Relaxed structures: MnIrPt2

Superlattices of MnIrPt2 and MnCoPt2 were built with (001) interfaces. Each has n planes of Ir and then n of Co, and n was varied. Each stands free: its atoms and lattice relaxed, so the two kinds of layer share one in-plane lattice. The two pure crystals are given unstrained, in the same structure.

Mn2CoIrPt4 (P4/mmm), 2 + 2 superlattice, spin-polarized, not the ground state, relaxed in PBEsol (VASP) (doubtful):
{"group": "P4/mmm", "cell": {"a": 3.804, "c": 15.153}, "sites": [["Co", "2h", 0.5, 0.5, 0.1216], ["Ir", "2h", 0.5, 0.5, 0.3721], ["Mn", "2g", 0, 0, 0.1209], ["Mn", "2g", 0, 0, 0.3708], ["Pt", "2e", 0, 0.5, 0.5], ["Pt", "2f", 0, 0.5, 0], ["Pt", "4i", 0, 0.5, 0.2426]]}

Mn2CoIrPt4 (P4/mmm), 2 + 2 superlattice, spin-polarized, not the ground state, relaxed in r2SCAN (our DFT code) (doubtful):
{"group": "P4/mmm", "cell": {"a": 3.884, "c": 15.256}, "sites": [["Co", "2h", 0.5, 0.5, 0.1216], ["Ir", "2h", 0.5, 0.5, 0.3722], ["Mn", "2g", 0, 0, 0.1222], ["Mn", "2g", 0, 0, 0.3719], ["Pt", "2e", 0, 0.5, 0.5], ["Pt", "2f", 0, 0.5, 0], ["Pt", "4i", 0, 0.5, 0.2443]]}

MnCoPt2 (P4/mmm), spin-polarized, not the ground state, relaxed in PBEsol (VASP) (doubtful):
{"group": "P4/mmm", "cell": {"a": 3.79, "c": 3.694}, "sites": [["Co", "1c", 0.5, 0.5, 0], ["Mn", "1a", 0, 0, 0], ["Pt", "2e", 0, 0.5, 0.5]]}

MnCoPt2 (P4/mmm), spin-polarized, not the ground state, relaxed in r2SCAN (our DFT code) (doubtful):
{"group": "P4/mmm", "cell": {"a": 3.933, "c": 3.666}, "sites": [["Co", "1c", 0.5, 0.5, 0], ["Mn", "1a", 0, 0, 0], ["Pt", "2e", 0, 0.5, 0.5]]}
